Computed properties of La2Pt5Si2 (P4/mmm)

La2Pt5Si2 was modelled from Y2Pt5Si2 (P4/mmm) by replacing Y by La.

Method
Structure relaxed by PBEsol in a DFT program. Relaxed separately: the hybrid HSEsol, the machine-learned potential PET-OMat-S and r2SCAN.

Computing times, on virtual CPUs of a shared AMD EPYC server
Method | k-points | One run
PBEsol | 7×7×4 | 29 s on 1 CPU
r2SCAN | 7×7×4 | 19 s on 1 CPU
HSEsol | 7×7×4 | 95 s on 16 CPUs
PET-OMat-S | n/a | under 1 s on 1 CPU
One run is the wall time to compute the 9-atom cell from scratch, at fixed geometry with those k-points, plus any analysis of its bands, orbitals and charges, which differs between methods.

PBEsol: This metal's shear constants change too much with the k-mesh or smearing to give. HSEsol tends to make a metal's bands too wide and its moments too large, so a GGA is often nearer to measurement. HSEsol is HSE06's screened hybrid on PBEsol in place of PBE. The density of states is a broadened average over interpolated bands, and can be 20% or more from the value at the Fermi level itself.

Properties
Property | Method and value
Formation energy (eV/atom) | PBEsol gives −1.024, PET-OMat-S gives −1.027, r2SCAN gives −1.089
Volume per atom (Å³) | PBEsol gives 18.14, HSEsol gives 18.05, PET-OMat-S gives 18.89, r2SCAN gives 18.70
Bulk modulus (GPa) | PBEsol gives 143, PET-OMat-S gives 125, r2SCAN gives 138
Density of states at E_F (states/eV per atom) | PBEsol gives 0.44, HSEsol gives 0.31, r2SCAN gives 0.39
Highest phonon at Γ (cm⁻¹) | PBEsol gives 349, PET-OMat-S gives 331, r2SCAN gives 349

It has no band gap in PBEsol, and the states at the Fermi level are mainly Pt d and La d. It has none in HSEsol either. With 10×10×5 k-points in place of 7×7×4, PBEsol gives a density of states at E_F of 0.48 states/eV per atom.

Stability
At 0 K, PBEsol finds no imaginary vibration at the zone centre.

Structure
The crystal is tetragonal (P4/mmm). Its primitive cell in extended XYZ format, in Å:
9
Lattice="4.2848 0 0 0 4.2848 0 0 0 8.8905" pbc="T T T"
Si 2.142 2.142 3.208
Si 2.142 2.142 5.683
La 0 0 0
La 0 0 4.445
Pt 2.142 2.142 0
Pt 0 2.142 2.09
Pt 0 2.142 6.8
Pt 2.142 0 2.09
Pt 2.142 0 6.8